Relaxed structures: VNi

The crystal structure of VNi was changed from CsCl type to Imma, Pmma, CuPt type or Amm2. The composition was held, and the atoms and the lattice relaxed within each structure's symmetry.

VNi (I41/amd), spin-polarized, relaxed in PBEsol:
{"group": "I4_1/amd", "origin": 2, "cell": {"a": 3.599, "c": 7.199}, "sites": [["Ni", "4b", 0, 0.25, 0.375], ["V", "4a", 0, 0.25, 0.875]]}

VNi (I41/amd), spin-polarized, relaxed in r2SCAN+rVV10:
{"group": "I4_1/amd", "origin": 2, "cell": {"a": 3.602, "c": 7.308}, "sites": [["Ni", "4b", 0, 0.25, 0.375], ["V", "4a", 0, 0.25, 0.875]]}

VNi (Pmma), relaxed in PBEsol:
{"group": "Pmma", "cell": {"a": 12.36, "b": 2.493, "c": 4.452}, "sites": [["Ni", "2f", 0.25, 0.5, 0.4812], ["Ni", "4j", 0.0832, 0.5, 0.1535], ["V", "2e", 0.25, 0, 0.9877], ["V", "4i", 0.0827, 0, 0.6513]]}

VNi (Pmma), relaxed in r2SCAN+rVV10:
{"group": "Pmma", "cell": {"a": 12.388, "b": 2.494, "c": 4.462}, "sites": [["Ni", "2f", 0.25, 0.5, 0.4804], ["Ni", "4j", 0.0831, 0.5, 0.1527], ["V", "2e", 0.25, 0, 0.9892], ["V", "4i", 0.0828, 0, 0.6506]]}

VNi (R-3m), unstable to distortion according to a learned potential, relaxed in r2SCAN:
{"group": "R-3m", "cell": {"a": 2.537, "c": 12.659}, "sites": [["Ni", "3b", 0, 0, 0.5], ["V", "3a", 0, 0, 0]]}

VNi (R-3m), unstable to distortion according to a learned potential, relaxed in PBEsol:
{"group": "R-3m", "cell": {"a": 2.522, "c": 12.62}, "sites": [["Ni", "3b", 0, 0, 0.5], ["V", "3a", 0, 0, 0]]}

VNi (R-3m), unstable to distortion according to a learned potential, relaxed in r2SCAN+rVV10:
{"group": "R-3m", "cell": {"a": 2.529, "c": 12.623}, "sites": [["Ni", "3b", 0, 0, 0.5], ["V", "3a", 0, 0, 0]]}

VNi (Amm2), unstable to distortion according to a learned potential, relaxed in PBEsol:
{"group": "Amm2", "cell": {"a": 2.474, "b": 12.651, "c": 4.441}, "sites": [["Ni", "2b", 0.5, 0, 0.5732], ["Ni", "4e", 0.5, 0.1587, 0.907], ["V", "2a", 0, 0, 0.0745], ["V", "4d", 0, 0.1696, 0.4256]]}

VNi (Amm2), unstable to distortion according to a learned potential, relaxed in r2SCAN+rVV10:
{"group": "Amm2", "cell": {"a": 2.475, "b": 12.681, "c": 4.451}, "sites": [["Ni", "2b", 0.5, 0, 0.5732], ["Ni", "4e", 0.5, 0.1595, 0.9074], ["V", "2a", 0, 0, 0.0716], ["V", "4d", 0, 0.1688, 0.4268]]}
